Relaxed structures: Pt4GeSi3

In Pt4GeSi3, one Si atom in 12 (site 3 of 3) was replaced by Cu or Sb. All runs used one cell of 32 atoms, in which the atoms and the lattice relaxed.

Cu substituting for Si (site 3 of 3) in Pt4GeSi3 (Pm), 1 in 12, relaxed in PBE:
32
Lattice="-5.7221 0 -6.1024 5.7071 0 -6.0884 5.7146 -7.1978 0.007" pbc="T T T"
Pt 2.86 -5.398 -10.279
Pt 2.837 -1.801 -10.271
Si 1.017 -0.017 -9.654
Si 0.958 -3.695 -9.567
Si 4.655 -5.398 -8.653
Si -1.067 -1.87 -8.657
Si 4.647 -1.729 -8.65
Pt 2.833 -7.178 -7.974
Pt 2.833 -3.619 -7.974
Pt 2.773 -0.043 -7.971
Pt 5.667 -3.57 -7.37
Pt -0.048 -0.029 -7.377
Pt 0.093 -3.495 -7.239
Si 7.577 -5.398 -6.671
Si 1.756 -5.398 -6.602
Si 1.825 -1.806 -6.577
Ge -1.821 -3.586 -5.637
Ge 3.894 -0.013 -5.63
Ge 3.912 -7.144 -5.543
Ge 3.912 -3.653 -5.543
Pt 5.87 -5.398 -5.002
Pt -0.014 -5.398 -4.891
Pt 0.067 -1.733 -4.855
Pt 5.782 -1.866 -4.848
Pt 2.709 -5.398 -4.223
Pt 2.845 -1.798 -4.176
Si 1.025 -3.582 -3.558
Si 6.68 -7.101 -3.465
Cu 4.689 -5.398 -2.585
Pt 2.781 -3.556 -1.876
Pt 0.1 -0.104 -1.144
Si 1.832 -1.793 -0.482

Sb substituting for Si (site 3 of 3) in Pt4GeSi3 (Pm), 1 in 12, relaxed in PBE:
32
Lattice="-5.8591 0 -6.0412 5.853 0 -6.0351 5.8561 -7.3084 0.0031" pbc="T T T"
Pt 3.003 -5.481 -10.201
Pt 2.925 -1.829 -10.16
Si 1.178 -3.63 -9.571
Si 0.956 -0.018 -9.571
Si 4.761 -5.481 -8.568
Si -1.08 -1.819 -8.568
Si 4.776 -1.836 -8.565
Pt 2.913 -7.285 -7.874
Pt 2.913 -3.677 -7.874
Pt 2.727 -0.066 -7.89
Pt 5.763 -7.267 -7.276
Pt 5.763 -3.695 -7.276
Pt 0.127 -3.487 -7.227
Si 7.751 -5.481 -6.596
Si 1.828 -5.481 -6.546
Si 1.898 -1.856 -6.499
Si -3.958 -1.798 -6.502
Ge -1.836 -3.602 -5.591
Ge 4.02 -0.052 -5.588
Ge 4.009 -7.228 -5.453
Ge 4.009 -3.734 -5.453
Pt -0.037 -5.481 -4.884
Pt 6.126 -5.481 -4.867
Pt 5.939 -1.88 -4.831
Pt 0.083 -1.775 -4.834
Pt 2.653 -5.481 -4.202
Pt 2.928 -1.825 -4.122
Si 0.959 -3.636 -3.533
Si 1.181 -0.025 -3.533
Sb 4.747 -5.481 -2.518
Pt 2.73 -3.588 -1.852
Pt 0.13 -0.167 -1.189
